Crystal record: VRuF6 (R-3)

VRuF6 was modelled from VFeF6 (R-3) by replacing Fe by Ru.

Our DFT code relaxed the cell in r2SCAN, with our DFT code's soft PAW datasets, plane waves to 500 eV, Gaussian smearing of 0.1 eV. A copy was also relaxed with PBEsol (our DFT code) and the machine-learned potential PET-OMat-S.

Computing times, on virtual CPUs of a shared AMD EPYC server
Method | k-points | One run
r2SCAN (our DFT code) | 9×9×9 | 2 min on 1 CPU
PBEsol (our DFT code) | 9×9×9 | 62 s on 1 CPU
r2SCAN+rVV10 (our DFT code) | 9×9×9 | 1.9 min on 1 CPU
MS-B86bl (VASP) | 9×9×9 | not given
HSE06 (our DFT code) | 7×7×7 | 2.4 min on 8 CPUs
PET-OMat-S | n/a | under 1 s on 1 CPU
One run is the wall time to compute the 8-atom cell from scratch, at fixed geometry with those k-points, plus any analysis of its bands, orbitals and charges, which differs between methods.

r2SCAN tends to overstate a metal's moments. r2SCAN often misses the gap of magnetic compounds like this one. Bulk VRuF6 was computed with one antiparallel order, which can lower its symmetry. At its relaxed geometry under PBEsol, the parallel order ends within 15 meV per magnetic atom, so the true order is left open.

Property | Method and value
Formation energy (eV/atom) | r2SCAN gives −2.556, PBEsol gives −2.202
Spin moment per atom (μB) | r2SCAN gives 0.12, PBEsol gives 0.12
Volume per atom (Å³) | r2SCAN gives 12.24, PBEsol gives 12.31, PET-OMat-S gives 13.47
Bulk modulus (GPa) | PBEsol gives 36, PET-OMat-S gives 31

It has no band gap in r2SCAN, and the states at the Fermi level are mainly Ru d and V d. PBEsol+DMFT in the program w2dynamics has no result, as it moved more charge than its fixed density allows.

At 0 K, r2SCAN finds it unstable, with imaginary vibration at the zone centre (down to 1192i cm⁻¹), though PBEsol finds no imaginary vibration at the zone centre.

The crystal is trigonal (R-3). Its primitive cell in POSCAR format:
VRuF6
1.0
0 2.8815 -4.5388
2.4954 -1.4407 -4.5388
-2.4954 -1.4407 -4.5388
F V Ru
6 1 1
Direct
0.6046 0.8859 0.2556
0.3954 0.1141 0.7444
0.8859 0.2556 0.6046
0.1141 0.7444 0.3954
0.2556 0.6046 0.8859
0.7444 0.3954 0.1141
0.5 0.5 0.5
0 0 0